CuIn5S4Se4 (Cmm2)

The starting structure is that of AgIn5Se8 (P-42m), with half of the Se replaced by S and Ag replaced by Cu in one ordered arrangement.

The geometry is from r2SCAN (VASP, 500 eV cutoff) under symmetry constraints. Values from PBE (VASP) and the machine-learned potential PET-OMat-S+D3(BJ) follow a separate relaxation.

Computing times, on virtual CPUs of a shared server
Method | k-points | One run
r2SCAN (VASP) | 4×4×2 | not given
r2SCAN (GPAW) | 4×4×2 | 6.7 min on 8 CPUs
PBE (VASP) | 4×4×2 | not given
PET-OMat-S+D3(BJ) | n/a | under 1 s on 1 CPU
One run is the wall time to compute the 14-atom cell from scratch, at fixed geometry with those k-points, plus any analysis of its bands, orbitals and charges, which differs between methods.

The formation energy's elemental references include the S8 molecule.

data_CuIn5S4Se4
_symmetry_space_group_name_H-M 'Cmm2'
_symmetry_Int_Tables_number 35
_cell_length_a 7.998
_cell_length_b 8.195
_cell_length_c 11.339
_cell_angle_alpha 90
_cell_angle_beta 90
_cell_angle_gamma 90
loop_
_atom_site_label
_atom_site_fract_x
_atom_site_fract_y
_atom_site_fract_z
S1 0 0.2416 0.119
S2 0 0.2449 0.6082
Cu1 0 0 0.5085
Se1 0.2584 0 0.3936
Se2 0.2251 0 0.8815
In1 0.25 0.25 0.2586
In2 0.25 0.25 0.7333
In3 0 0.5 0.0032

At 0 K, PET-OMat-S+D3(BJ) finds no imaginary vibration in a supercell of 56 atoms.

Property | Method and value
Band gap (eV) | r2SCAN gives 0.45, PBE gives 0.10
Formation energy (eV/atom) | r2SCAN gives −0.675, PBE gives −0.509, PET-OMat-S+D3(BJ) gives −0.535
Volume per atom (Å³) | r2SCAN gives 26.55, PBE gives 27.48, PET-OMat-S+D3(BJ) gives 25.80
Bulk modulus (GPa) | PET-OMat-S+D3(BJ) gives 35
Harmonic-mean electron mass (m_e) | r2SCAN gives 0.147

In r2SCAN the gap is indirect; the valence edge is mainly Cu d and Se p.